Relaxed structures: WMoS2Te2

One point defect at a time was put into WMoS2Te2: W-on-Mo antisite (site 1 of 2); S-on-Te antisite (site 4 of 4); W vacancy (site 1 of 2). The perfect cell has 24 atoms. Its lattice was held, and the atoms relaxed.

A neutral W-on-Mo antisite (site 1 of 2) in WMoS2Te2 (Pm), 24-atom cell, relaxed in r2SCAN+rVV10:
24
Lattice="5.7701 -3.3482 -0.0027 -5.7701 -3.3482 0.0027 0.0073 -3.3482 -13.6953" pbc="T T T"
S -0.978 -8.37 -11.991
S -3.846 -6.691 -11.987
S 1.924 -6.701 -11.99
S -0.984 -5.022 -11.994
W 0.966 -8.37 -10.527
W -1.934 -6.687 -10.513
W 3.836 -6.706 -10.516
Mo 0.955 -5.022 -10.509
Te 1.907 -6.695 -8.61
Te -0.958 -5.022 -8.614
Te 4.809 -5.022 -8.629
Te 1.907 -3.35 -8.61
Te -1.899 -6.697 -5.239
Te -1.899 -3.348 -5.239
S -4.793 -5.022 -4.768
S 0.976 -5.022 -4.771
Mo -0.951 -5.022 -3.321
W -3.826 -3.348 -3.323
W 1.944 -3.348 -3.325
Mo -0.951 -1.674 -3.321
S -1.921 -3.348 -1.87
S 3.85 -3.348 -1.872
Te 0.976 -5.022 -1.402
Te 0.976 -1.674 -1.402

A neutral W-on-Mo antisite (site 1 of 2) in WMoS2Te2 (Pm), 24-atom cell, relaxed in rVV10:
24
Lattice="5.8523 -3.4 -0.003 -5.8523 -3.4 0.003 0.0081 -3.4 -13.7152" pbc="T T T"
S -0.991 -8.5 -12.038
S -3.898 -6.796 -12.032
S 1.954 -6.804 -12.035
S -0.996 -5.1 -12.04
W 0.983 -8.5 -10.555
W -1.959 -6.79 -10.541
W 3.893 -6.81 -10.544
Mo 0.972 -5.1 -10.536
Te 1.935 -6.798 -8.602
Te -0.968 -5.1 -8.608
Te 4.881 -5.1 -8.624
Te 1.936 -3.402 -8.602
Te -1.926 -6.8 -5.27
Te -1.926 -3.4 -5.27
S -4.864 -5.1 -4.785
S 0.988 -5.1 -4.789
Mo -0.966 -5.1 -3.318
W -3.882 -3.4 -3.322
W 1.97 -3.4 -3.325
Mo -0.966 -1.7 -3.318
S 3.902 -3.4 -1.852
S -1.95 -3.4 -1.849
Te 0.988 -5.1 -1.366
Te 0.988 -1.7 -1.366

A neutral S-on-Te antisite (site 4 of 4) in WMoS2Te2 (Pm), 24-atom cell, relaxed in r2SCAN+rVV10:
24
Lattice="5.7701 -3.3482 -0.0027 -5.7701 -3.3482 0.0027 0.0073 -3.3482 -13.6953" pbc="T T T"
S -3.779 -6.696 -12.026
S -0.924 -8.366 -11.94
S 1.977 -6.696 -11.945
S -0.924 -5.027 -11.94
Mo 1.047 -8.415 -10.48
W -1.925 -6.696 -10.477
W 3.888 -6.696 -10.487
Mo 1.047 -4.978 -10.48
S 1.983 -3.348 -8.972
Te 1.96 -6.696 -8.581
Te -0.896 -5.02 -8.588
Te 4.874 -5.024 -8.59
Te -1.974 -6.696 -5.247
Te -1.953 -3.348 -5.234
S -4.853 -5.02 -4.765
S 0.917 -5.024 -4.767
Mo -1.011 -5.026 -3.321
W -3.884 -3.348 -3.32
W 1.882 -3.348 -3.322
Mo -1.011 -1.67 -3.321
S -1.977 -3.348 -1.87
S 3.788 -3.348 -1.872
Te 0.917 -5.022 -1.399
Te 0.917 -1.674 -1.399

A neutral S-on-Te antisite (site 4 of 4) in WMoS2Te2 (Pm), 24-atom cell, relaxed in rVV10:
24
Lattice="5.8523 -3.4 -0.003 -5.8523 -3.4 0.003 0.0081 -3.4 -13.7152" pbc="T T T"
S -3.818 -6.8 -12.069
S -0.924 -8.495 -11.979
S 2.018 -6.8 -11.984
S -0.924 -5.105 -11.979
Mo 1.078 -8.547 -10.502
W -1.94 -6.8 -10.499
W 3.957 -6.8 -10.51
Mo 1.078 -5.053 -10.502
S 2.025 -3.4 -8.971
Te 2 -6.8 -8.568
Te -0.892 -5.097 -8.574
Te 4.96 -5.103 -8.577
Te -2.016 -6.8 -5.287
Te -1.992 -3.4 -5.268
S -4.937 -5.097 -4.787
S 0.916 -5.103 -4.79
Mo -1.039 -5.105 -3.323
W -3.953 -3.4 -3.322
W 1.896 -3.4 -3.326
Mo -1.039 -1.695 -3.323
S -2.018 -3.4 -1.854
S 3.828 -3.4 -1.856
Te 0.917 -5.1 -1.366
Te 0.917 -1.7 -1.366

A neutral W vacancy (site 1 of 2) in WMoS2Te2 (Pm), 24-atom cell, relaxed in r2SCAN+rVV10:
23
Lattice="5.7701 -3.3482 -0.0027 -5.7701 -3.3482 0.0027 0.0073 -3.3482 -13.6953" pbc="T T T"
S -0.953 -8.307 -11.991
S 2.008 -6.696 -12.02
S -0.953 -5.085 -11.991
S -3.715 -6.696 -11.883
Mo 0.964 -8.437 -10.653
W 4.056 -6.696 -10.703
Mo 0.964 -4.955 -10.653
Te 1.997 -6.696 -8.825
Te -0.917 -5.065 -8.614
Te 4.853 -4.979 -8.617
Te 1.819 -3.348 -8.543
Te -1.949 -6.696 -5.197
Te -1.951 -3.348 -5.206
S -4.841 -5.023 -4.72
S 0.929 -5.022 -4.723
Mo -1 -5.021 -3.277
W -3.872 -3.348 -3.278
W 1.896 -3.348 -3.277
Mo -1 -1.676 -3.277
S -1.968 -3.348 -1.828
S 3.802 -3.348 -1.83
Te 0.926 -5.026 -1.355
Te 0.926 -1.67 -1.355

A neutral W vacancy (site 1 of 2) in WMoS2Te2 (Pm), 24-atom cell, relaxed in rVV10:
23
Lattice="5.8523 -3.4 -0.003 -5.8523 -3.4 0.003 0.0081 -3.4 -13.7152" pbc="T T T"
S 2.045 -6.8 -12.056
S -0.959 -8.427 -12.016
S -0.959 -5.173 -12.016
S -3.754 -6.8 -11.936
Mo 0.997 -8.576 -10.679
W 4.12 -6.8 -10.731
Mo 0.997 -5.024 -10.679
Te 2.03 -6.8 -8.82
Te -0.907 -5.127 -8.592
Te 4.945 -5.073 -8.595
Te 1.895 -3.4 -8.529
Te -1.986 -6.8 -5.238
Te -1.993 -3.4 -5.248
S -4.925 -5.101 -4.745
S 0.927 -5.1 -4.748
Mo -1.029 -5.098 -3.282
W -3.942 -3.4 -3.284
W 1.908 -3.4 -3.283
Mo -1.029 -1.702 -3.282
S -2.01 -3.4 -1.813
S 3.843 -3.4 -1.816
Te 0.923 -5.105 -1.324
Te 0.923 -1.695 -1.324
